Relaxed structures: Sc2ZrGaN

One point defect at a time was put into Sc2ZrGaN: Sc vacancy; Zr vacancy; Zr interstitial. The perfect cell has 30 atoms. Its lattice was held, and the atoms relaxed.

Sc2ZrGaN (P4/mmm), relaxed in PBEsol:
{"group": "P4/mmm", "cell": {"a": 4.32, "c": 4.413}, "sites": [["Ga", "1c", 0.5, 0.5, 0], ["N", "1b", 0, 0, 0.5], ["Sc", "2e", 0, 0.5, 0.5], ["Zr", "1a", 0, 0, 0]]}

A neutral Sc vacancy in Sc2ZrGaN (P4/mmm), 30-atom cell, relaxed in r2SCAN:
{"group": "C2/m", "cell": {"a": 12.447, "b": 8.708, "c": 9.902, "beta": 109.51}, "sites": [["Ga", "4i", 0.0824, 0, 0.8316], ["Ga", "4i", 0.0869, 0.5, 0.8429], ["Ga", "4i", 0.2411, 0, 0.4992], ["N", "4h", 0, 0.2488, 0.5], ["N", "8j", 0.1673, 0.2508, 0.171], ["Sc", "2c", 0, 0, 0.5], ["Sc", "4g", 0, 0.2635, 0], ["Sc", "4i", 0.153, 0, 0.1612], ["Sc", "4i", 0.1834, 0.5, 0.1764], ["Sc", "8j", 0.1637, 0.277, 0.6625], ["Zr", "4e", 0.25, 0.25, 0], ["Zr", "8j", 0.0827, 0.2677, 0.3367]]}

A neutral Sc vacancy in Sc2ZrGaN (P4/mmm), 30-atom cell, relaxed in PBEsol:
{"group": "C2/m", "cell": {"a": 12.35, "b": 8.639, "c": 9.826, "beta": 109.53}, "sites": [["Ga", "4i", 0.0822, 0, 0.831], ["Ga", "4i", 0.0861, 0.5, 0.8429], ["Ga", "4i", 0.2409, 0, 0.4996], ["N", "4h", 0, 0.2497, 0.5], ["N", "8j", 0.1676, 0.2508, 0.1706], ["Sc", "2c", 0, 0, 0.5], ["Sc", "4g", 0, 0.262, 0], ["Sc", "4i", 0.1537, 0, 0.1609], ["Sc", "4i", 0.1821, 0.5, 0.1762], ["Sc", "8j", 0.1636, 0.2764, 0.6627], ["Zr", "4e", 0.25, 0.25, 0], ["Zr", "8j", 0.0832, 0.2657, 0.3367]]}

A neutral Zr vacancy in Sc2ZrGaN (P4/mmm), 30-atom cell, relaxed in r2SCAN:
{"group": "C2/m", "cell": {"a": 12.447, "b": 8.708, "c": 9.902, "beta": 109.51}, "sites": [["Ga", "4h", 0, 0.2514, 0.5], ["Ga", "8j", 0.1754, 0.2584, 0.1723], ["N", "4i", 0.0829, 0.5, 0.835], ["N", "4i", 0.0834, 0, 0.8292], ["N", "4i", 0.2471, 0, 0.4951], ["Sc", "4f", 0.25, 0.25, 0.5], ["Sc", "4i", 0.0897, 0.5, 0.3264], ["Sc", "4i", 0.0913, 0, 0.3079], ["Sc", "4i", 0.2432, 0, 0.0049], ["Sc", "8j", 0.0791, 0.2462, 0.8442], ["Zr", "2b", 0, 0.5, 0], ["Zr", "4i", 0.1538, 0, 0.6526], ["Zr", "4i", 0.1552, 0.5, 0.66]]}

A neutral Zr vacancy in Sc2ZrGaN (P4/mmm), 30-atom cell, relaxed in PBEsol:
{"group": "C2/m", "cell": {"a": 12.35, "b": 8.639, "c": 9.826, "beta": 109.53}, "sites": [["Ga", "4h", 0, 0.2507, 0.5], ["Ga", "8j", 0.1758, 0.2586, 0.1725], ["N", "4i", 0.083, 0.5, 0.8349], ["N", "4i", 0.0831, 0, 0.8304], ["N", "4i", 0.2472, 0, 0.4955], ["Sc", "4f", 0.25, 0.25, 0.5], ["Sc", "4i", 0.0888, 0.5, 0.3274], ["Sc", "4i", 0.0905, 0, 0.3094], ["Sc", "4i", 0.2434, 0, 0.0051], ["Sc", "8j", 0.0792, 0.2464, 0.8441], ["Zr", "2b", 0, 0.5, 0], ["Zr", "4i", 0.1546, 0, 0.6535], ["Zr", "4i", 0.1561, 0.5, 0.6603]]}

A neutral Zr interstitial in Sc2ZrGaN (P4/mmm), 30-atom cell, relaxed in r2SCAN:
31
Lattice="-4.3542 4.3542 4.4465 -4.3542 -4.3542 4.4465 4.3542 0 8.893" pbc="T T T"
N 0.018 -0.052 2.16
Ga -2.044 2.178 4.167
Ga -2.168 -2.176 4.448
Zr 0.326 0.409 4.351
Sc -4.515 -2.176 6.176
Sc -2.101 0.282 6.306
N 0.045 0.031 6.647
N -4.336 0.055 6.607
Sc 2.16 -0.159 6.931
Sc -4.378 2.178 7.033
Sc 0.045 2.178 7.039
Zr -2.213 -2.176 7.316
Zr -4.028 -0.407 8.798
Ga -2.139 2.178 8.832
Zr -0.275 -0.408 8.884
Ga -2.132 -2.176 9.948
Sc -4.238 2.178 10.652
Sc 0.045 2.178 10.701
Sc -6.455 -0.28 10.753
N -4.309 -0.028 11.094
N -0.011 0.037 11.129
Sc 2.172 -0.018 11.077
Sc -2.194 0.161 11.378
Sc 0.016 -2.176 11.55
Ga -2.195 -2.176 13.342
Zr -4.629 0.411 13.331
Zr -0.006 0.469 13.314
Zr -0.006 3.887 13.314
Ga -2.313 2.178 13.468
Sc -2.182 0.02 15.523
N -4.365 -0.035 15.575

A neutral Zr interstitial in Sc2ZrGaN (P4/mmm), 30-atom cell, relaxed in PBEsol:
31
Lattice="-4.3196 4.3196 4.4125 -4.3196 -4.3196 4.4125 4.3196 0 8.8251" pbc="T T T"
N 0.023 -0.041 2.151
Ga -2.041 2.161 4.138
Zr 0.308 0.381 4.326
Ga -2.142 -2.159 4.415
Sc -4.485 -2.159 6.14
Sc -2.09 0.275 6.256
N -4.297 0.043 6.563
N 0.041 0.026 6.596
Sc 2.146 -0.162 6.873
Sc -4.334 2.161 6.957
Sc 0.027 2.161 6.973
Zr -2.201 -2.159 7.275
Zr -4.012 -0.379 8.738
Zr -0.26 -0.378 8.817
Ga -2.121 2.161 8.77
Ga -2.116 -2.159 9.876
Sc -4.201 2.161 10.579
Sc 0.043 2.161 10.639
Sc -6.41 -0.273 10.668
N -4.279 -0.024 11.008
N -0.01 0.028 11.036
Sc 2.159 -0.019 10.994
Sc -2.174 0.165 11.286
Sc 0.027 -2.159 11.445
Ga -2.181 -2.159 13.223
Zr -4.579 0.381 13.23
Zr -0.006 0.424 13.209
Zr -0.006 3.898 13.209
Ga -2.282 2.161 13.366
N -4.329 -0.025 15.448
Sc -2.161 0.021 15.407
